Relaxed structures: CsNaTe

Superlattices of CsNaTe and CsNaS were built with (100) interfaces. Each has n planes of Te and then n of S, and n was varied. Each stands free: its atoms and lattice relaxed, so the two kinds of layer share one in-plane lattice. The two pure crystals are given unstrained, in the same structure.

CsNaTe (P4/nmm), relaxed in PBE+D3(BJ) (VASP):
{"group": "P4/nmm", "origin": 2, "cell": {"a": 5.246, "c": 8.511}, "sites": [["Cs", "2c", 0.25, 0.25, 0.3446], ["Na", "2a", 0.25, 0.75, 0], ["Te", "2c", 0.25, 0.25, 0.7983]]}

CsNaTe (P4/nmm), relaxed in rSCAN (VASP):
{"group": "P4/nmm", "origin": 2, "cell": {"a": 5.316, "c": 8.642}, "sites": [["Cs", "2c", 0.25, 0.25, 0.3442], ["Na", "2a", 0.25, 0.75, 0], ["Te", "2c", 0.25, 0.25, 0.8012]]}

Cs2Na2TeS (P4mm), 1 + 1 superlattice, relaxed in PBE+D3(BJ) (VASP):
{"group": "P4mm", "cell": {"a": 4.979, "c": 8.247}, "sites": [["Cs", "1a", 0, 0, 0.6628], ["Cs", "1b", 0.5, 0.5, 0.3675], ["Na", "2c", 0, 0.5, 0.9819], ["S", "1b", 0.5, 0.5, 0.8042], ["Te", "1a", 0, 0, 0.2016]]}

Cs2Na2TeS (P4mm), 1 + 1 superlattice, relaxed in rSCAN (VASP):
{"group": "P4mm", "cell": {"a": 5.051, "c": 8.277}, "sites": [["Cs", "1a", 0, 0, 0.6644], ["Cs", "1b", 0.5, 0.5, 0.3669], ["Na", "2c", 0, 0.5, 0.9813], ["S", "1b", 0.5, 0.5, 0.8076], ["Te", "1a", 0, 0, 0.1985]]}

CsNaS (P4/nmm), relaxed in PBE+D3(BJ) (VASP):
{"group": "P4/nmm", "origin": 2, "cell": {"a": 4.748, "c": 7.821}, "sites": [["Cs", "2c", 0.25, 0.25, 0.3511], ["Na", "2a", 0.25, 0.75, 0], ["S", "2c", 0.25, 0.25, 0.806]]}
